Relaxed structures: HoSCl

A uniaxial stress strained HoSCl along [001]. Positive strain is tensile. The atoms and the rest of the lattice relaxed, so that the only stress is the imposed one.

HoSCl (Pmmn), -0.75% uniaxial strain along [001], spin-polarized, relaxed in rev-vdW-DF2 (VASP):
{"group": "Pmmn", "origin": 2, "cell": {"a": 4.021, "b": 5.328, "c": 7.286}, "sites": [["Cl", "2b", 0.25, 0.75, 0.3976], ["Ho", "2a", 0.25, 0.25, 0.84], ["S", "2b", 0.25, 0.75, 0.9051]]}

HoSCl (Pmmn), +0.75% uniaxial strain along [001], spin-polarized, relaxed in rev-vdW-DF2 (VASP):
{"group": "Pmmn", "origin": 2, "cell": {"a": 4.01, "b": 5.325, "c": 7.396}, "sites": [["Cl", "2b", 0.25, 0.75, 0.3933], ["Ho", "2a", 0.25, 0.25, 0.8418], ["S", "2b", 0.25, 0.75, 0.906]]}

HoSCl (Pmmn), +1.5% uniaxial strain along [001], spin-polarized, relaxed in rev-vdW-DF2 (VASP):
{"group": "Pmmn", "origin": 2, "cell": {"a": 4.005, "b": 5.324, "c": 7.451}, "sites": [["Cl", "2b", 0.25, 0.75, 0.3911], ["Ho", "2a", 0.25, 0.25, 0.8426], ["S", "2b", 0.25, 0.75, 0.9065]]}

HoSCl (Pmmn), +1.5% uniaxial strain along [001], other dimensions held, spin-polarized, relaxed in rev-vdW-DF2 (VASP):
{"group": "Pmmn", "origin": 2, "cell": {"a": 4.015, "b": 5.327, "c": 7.451}, "sites": [["Cl", "2b", 0.25, 0.75, 0.3905], ["Ho", "2a", 0.25, 0.25, 0.8428], ["S", "2b", 0.25, 0.75, 0.9068]]}
